Relaxed structures: MgScGaO4

In MgScGaO4, one Mg atom in 4 was replaced by In or Au. All runs used one cell of 28 atoms, in which the atoms and the lattice relaxed.

In substituting for Mg in MgScGaO4 (R3m), 1 in 4, relaxed in r2SCAN (VASP):
{"group": "R3m", "cell": {"a": 6.644, "c": 25.69}, "sites": [["Ga", "3a", 0, 0, 0.7873], ["Ga", "9b", 0.1678, 0.3355, 0.1176], ["In", "3a", 0, 0, 0.2186], ["Mg", "9b", 0.1675, 0.335, 0.5524], ["O", "3a", 0, 0, 0.1242], ["O", "3a", 0, 0, 0.3003], ["O", "3a", 0, 0, 0.7093], ["O", "3a", 0, 0, 0.866], ["O", "9b", 0.0027, 0.5013, 0.2967], ["O", "9b", 0.0049, 0.5024, 0.7086], ["O", "9b", 0.1672, 0.3345, 0.4535], ["O", "9b", 0.1742, 0.3485, 0.1976], ["Sc", "3a", 0, 0, 0.0006], ["Sc", "9b", 0.1691, 0.3382, 0.3382]]}

In substituting for Mg in MgScGaO4 (R3m), 1 in 4, relaxed in PBEsol (VASP):
{"group": "R3m", "cell": {"a": 6.63, "c": 25.681}, "sites": [["Ga", "3a", 0, 0, 0.2127], ["Ga", "9b", 0.0019, 0.501, 0.2159], ["In", "3a", 0, 0, 0.781], ["Mg", "9b", 0.0019, 0.501, 0.7805], ["O", "3a", 0, 0, 0.1343], ["O", "3a", 0, 0, 0.291], ["O", "3a", 0, 0, 0.6993], ["O", "3a", 0, 0, 0.876], ["O", "9b", 0.0011, 0.5006, 0.8803], ["O", "9b", 0.015, 0.5075, 0.136], ["O", "9b", 0.168, 0.336, 0.0361], ["O", "9b", 0.1692, 0.3383, 0.6251], ["Sc", "3a", 0, 0, 0.9992], ["Sc", "9b", 0.005, 0.5025, 0.9949]]}

Au substituting for Mg in MgScGaO4 (R3m), 1 in 4, spin-polarized, relaxed in r2SCAN (VASP):
{"group": "R3m", "cell": {"a": 6.669, "c": 25.285}, "sites": [["Au", "3a", 0, 0, 0.7802], ["Ga", "3a", 0, 0, 0.2137], ["Ga", "9b", 0.0045, 0.5023, 0.2139], ["Mg", "9b", 0.0021, 0.501, 0.7804], ["O", "3a", 0, 0, 0.1359], ["O", "3a", 0, 0, 0.2915], ["O", "3a", 0, 0, 0.6974], ["O", "3a", 0, 0, 0.871], ["O", "9b", 0.0051, 0.5026, 0.8847], ["O", "9b", 0.0403, 0.5202, 0.1388], ["O", "9b", 0.1676, 0.3352, 0.0358], ["O", "9b", 0.1725, 0.3449, 0.6231], ["Sc", "3a", 0, 0, 0.9992], ["Sc", "9b", 0.0047, 0.5023, 0.9937]]}

Au substituting for Mg in MgScGaO4 (R3m), 1 in 4, spin-polarized, relaxed in PBEsol (VASP):
{"group": "R3m", "cell": {"a": 6.658, "c": 25.213}, "sites": [["Au", "3a", 0, 0, 0.22], ["Ga", "3a", 0, 0, 0.7863], ["Ga", "9b", 0.1689, 0.3378, 0.1193], ["Mg", "9b", 0.1679, 0.3357, 0.5534], ["O", "3a", 0, 0, 0.13], ["O", "3a", 0, 0, 0.3027], ["O", "3a", 0, 0, 0.708], ["O", "3a", 0, 0, 0.8639], ["O", "9b", 0.0021, 0.5011, 0.2982], ["O", "9b", 0.0127, 0.5064, 0.71], ["O", "9b", 0.1693, 0.3386, 0.4474], ["O", "9b", 0.1868, 0.3737, 0.1943], ["Sc", "3a", 0, 0, 0.0007], ["Sc", "9b", 0.1691, 0.3381, 0.3401]]}
